Relaxed structures: Sr3PdP4

Films of Sr3PdP4 were cut with (010) or (100) faces. Each has the bulk's composition, and bare surfaces. Indices refer to the conventional cell of the ordered crystal (Immm). The in-plane lattice was held at the bulk's, and all atoms relaxed.

Sr3PdP4 (Immm), relaxed in PBEsol:
{"group": "Immm", "cell": {"a": 4.619, "b": 5.444, "c": 15.089}, "sites": [["P", "8l", 0, 0.2947, 0.3819], ["Pd", "2c", 0, 0, 0.5], ["Sr", "2a", 0, 0, 0], ["Sr", "4j", 0, 0.5, 0.1902]]}

The (010) surface of Sr3PdP4 (Immm), 13.6 Å film, relaxed in r2SCAN:
40
Lattice="15.261 0 0 0 4.677 0 0 0 26.1227" pbc="T T F"
P 5.692 0 6.512
P 9.569 0 6.512
Sr 7.63 2.339 7.17
Sr 2.914 0 7.553
Sr 12.347 0 7.553
Pd 0 2.339 8.234
P 5.806 0 8.637
P 9.455 0 8.637
P 2.055 2.339 9.214
P 13.206 2.339 9.214
Pd 7.63 0 10.187
Sr 4.843 2.339 10.334
Sr 10.418 2.339 10.334
Sr 0 0 10.413
P 1.889 2.339 11.452
P 13.372 2.339 11.452
P 5.864 0 11.949
P 9.397 0 11.949
Sr 3.001 0 13.061
Sr 12.26 0 13.061
Pd 0 2.339 13.061
Sr 7.63 2.339 13.061
P 5.864 0 14.174
P 9.397 0 14.174
P 1.889 2.339 14.67
P 13.372 2.339 14.67
Sr 0 0 15.71
Sr 4.843 2.339 15.789
Sr 10.418 2.339 15.789
Pd 7.63 0 15.936
P 2.055 2.339 16.909
P 13.206 2.339 16.909
P 5.806 0 17.486
P 9.455 0 17.486
Pd 0 2.339 17.889
Sr 2.914 0 18.57
Sr 12.347 0 18.57
Sr 7.63 2.339 18.953
P 5.692 0 19.611
P 9.569 0 19.611

The (010) surface of Sr3PdP4 (Immm), 13.6 Å film, relaxed in PBEsol:
40
Lattice="15.0892 0 0 0 4.6189 0 0 0 26.1227" pbc="T T F"
P 5.637 0 6.584
P 9.453 0 6.584
Sr 7.545 2.309 7.299
Sr 2.856 0 7.582
Sr 12.233 0 7.582
Pd 0 2.309 8.248
P 5.728 0 8.709
P 9.361 0 8.709
P 2.026 2.309 9.257
P 13.063 2.309 9.257
Pd 7.545 0 10.24
Sr 0 0 10.437
Sr 4.774 2.309 10.369
Sr 10.316 2.309 10.369
P 1.868 2.309 11.493
P 13.221 2.309 11.493
P 5.804 0 11.951
P 9.285 0 11.951
Sr 2.974 0 13.061
Sr 12.115 0 13.061
Pd 0 2.309 13.061
Sr 7.545 2.309 13.061
P 5.804 0 14.171
P 9.285 0 14.171
P 1.868 2.309 14.63
P 13.221 2.309 14.63
Sr 0 0 15.686
Sr 4.774 2.309 15.754
Sr 10.316 2.309 15.754
Pd 7.545 0 15.883
P 2.026 2.309 16.866
P 13.063 2.309 16.866
P 5.728 0 17.414
P 9.361 0 17.414
Pd 0 2.309 17.875
Sr 2.856 0 18.54
Sr 12.233 0 18.54
Sr 7.545 2.309 18.824
P 5.637 0 19.538
P 9.453 0 19.538

The (100) surface of Sr3PdP4 (Immm), 11.5 Å film, relaxed in r2SCAN:
40
Lattice="15.261 0 0 0 5.5114 0 0 0 22.2378" pbc="T T F"
Sr 4.533 0 6.428
Sr 10.728 0 6.428
P 1.71 1.073 6.518
P 13.551 1.073 6.518
P 1.71 4.438 6.518
P 13.551 4.438 6.518
Pd 0 2.756 6.596
Sr 7.63 2.756 6.678
P 5.764 1.619 8.733
P 9.497 1.619 8.733
P 5.764 3.892 8.733
P 9.497 3.892 8.733
Pd 7.63 0 8.818
Sr 2.866 2.756 8.789
Sr 12.395 2.756 8.789
Sr 0 0 8.886
Sr 4.717 0 11.119
Sr 10.544 0 11.119
P 1.816 1.122 11.119
P 13.444 1.122 11.119
Pd 0 2.756 11.119
Sr 7.63 2.756 11.119
P 1.816 4.389 11.119
P 13.444 4.389 11.119
Sr 0 0 13.351
Pd 7.63 0 13.419
Sr 2.866 2.756 13.449
Sr 12.395 2.756 13.449
P 5.764 1.619 13.505
P 9.497 1.619 13.505
P 5.764 3.892 13.505
P 9.497 3.892 13.505
Pd 0 2.756 15.642
Sr 7.63 2.756 15.56
P 1.71 1.073 15.72
P 13.551 1.073 15.72
P 1.71 4.438 15.72
P 13.551 4.438 15.72
Sr 4.533 0 15.809
Sr 10.728 0 15.809

The (100) surface of Sr3PdP4 (Immm), 11.5 Å film, relaxed in PBEsol:
40
Lattice="15.0892 0 0 0 5.4437 0 0 0 22.2378" pbc="T T F"
Sr 4.491 0 6.473
Sr 10.598 0 6.473
P 1.697 1.073 6.571
P 13.392 1.073 6.571
P 1.697 4.37 6.571
P 13.392 4.37 6.571
Pd 0 2.722 6.654
Sr 7.545 2.722 6.717
P 5.709 1.58 8.753
P 9.38 1.58 8.753
Sr 2.854 2.722 8.817
Sr 12.235 2.722 8.817
P 5.709 3.864 8.753
P 9.38 3.864 8.753
Sr 0 0 8.913
Pd 7.545 0 8.857
Sr 4.668 0 11.119
Sr 10.421 0 11.119
P 1.798 1.122 11.119
P 13.291 1.122 11.119
Pd 0 2.722 11.119
Sr 7.545 2.722 11.119
P 1.798 4.321 11.119
P 13.291 4.321 11.119
Sr 0 0 13.325
Pd 7.545 0 13.381
Sr 2.854 2.722 13.421
Sr 12.235 2.722 13.421
P 5.709 1.58 13.485
P 9.38 1.58 13.485
P 5.709 3.864 13.485
P 9.38 3.864 13.485
Sr 7.545 2.722 15.521
Pd 0 2.722 15.584
P 1.697 1.073 15.666
P 13.392 1.073 15.666
P 1.697 4.37 15.666
P 13.392 4.37 15.666
Sr 4.491 0 15.765
Sr 10.598 0 15.765
